Crystal record: TiV3N4 (Pm-3m)

This crystal was built from TiN (Fm-3m) by replacing 75% of the Ti by V in an ordered pattern.

How was it computed?
r2SCAN: meta-GGA DFT (VASP), gave the structure
PBEsol: plane-wave DFT (VASP), relaxed for itself
SevenNet-l3i5: machine-learned potential, relaxed for itself

Computing times, on virtual CPUs of a shared Intel Xeon server
Method | k-points | One run
r2SCAN (VASP) | 10×10×10 | not given
PBEsol (VASP) | 10×10×10 | not given
SCAN (VASP) | 10×10×10 | not given
RPA@PBEsol (VASP) | n/a | not given
SevenNet-l3i5 | n/a | under 1 s on 1 CPU
PBEsol+DMFT (w2dynamics) | 16×16×16 | 11 min on 8 CPUs
One run is the wall time to compute the 8-atom cell from scratch, at fixed geometry with those k-points, plus any analysis of its bands, orbitals and charges, which differs between methods. The RPA's time for a cell covers about twenty starts of its program, on the primitive cell and several k-meshes, which count as one run. DMFT's k-points and times are for primitive cells, which can have fewer atoms, and one run covers its bands and all the iterations of its loop.

A machine-learned potential finds that this structure, once disturbed, distorts and gains at least 12 meV per atom. r2SCAN: This metal's shear constants change too much with the k-mesh or smearing to give. The density of states is a broadened average over interpolated bands, and can be 20% or more from the value at the Fermi level itself.

What does the calculation predict?
Property | Method and value
Formation energy (eV/atom) | r2SCAN gives −1.379, PBEsol gives −1.384, SevenNet-l3i5 gives −1.181
Volume per atom (Å³) | r2SCAN gives 8.87, PBEsol gives 8.67, SevenNet-l3i5 gives 9.01
Bulk modulus (GPa) | r2SCAN gives 325, PBEsol gives 332, SevenNet-l3i5 gives 273
Density of states within 0.4 eV of E_F (states/eV per atom) | r2SCAN gives 0.76, PBEsol gives 0.74

It has no band gap in r2SCAN, and the states at the Fermi level are mainly V d. Dynamical mean-field theory (PBEsol+DMFT in w2dynamics; U = 4.6 eV and J = 0.57 eV on Ti d; U = 5.8 eV and J = 0.64 eV on V d; a static U of 6 eV on N p) describes the paramagnet at 600 K. Such results depend on U and J, and some true Mott insulators stay metals. The paramagnet is a Fermi liquid. It has a mass enhancement of 1.8 and no large unscreened d moment.

What is known of its stability?
At 0 K, PBEsol finds it unstable, with imaginary vibration at the zone centre (down to 157i cm⁻¹). The RPA's numerical error is about 5 meV per atom in a crystal with a clear gap and 15 in one without (40 in a magnetic metal), or at times three times that, so it doesn't resolve smaller differences. In RPA@PBEsol (VASP), at the r2SCAN geometry and so with some strain energy, this crystal's formation energy from the elements is −1.189 eV/atom.

Where are the atoms?
data_TiV3N4
_symmetry_space_group_name_H-M 'Pm-3m'
_symmetry_Int_Tables_number 221
_cell_length_a 4.14
_cell_length_b 4.14
_cell_length_c 4.14
_cell_angle_alpha 90
_cell_angle_beta 90
_cell_angle_gamma 90
loop_
_atom_site_label
_atom_site_fract_x
_atom_site_fract_y
_atom_site_fract_z
N1 0 0.5 0.5
N2 0 0 0
V1 0 0 0.5
Ti1 0.5 0.5 0.5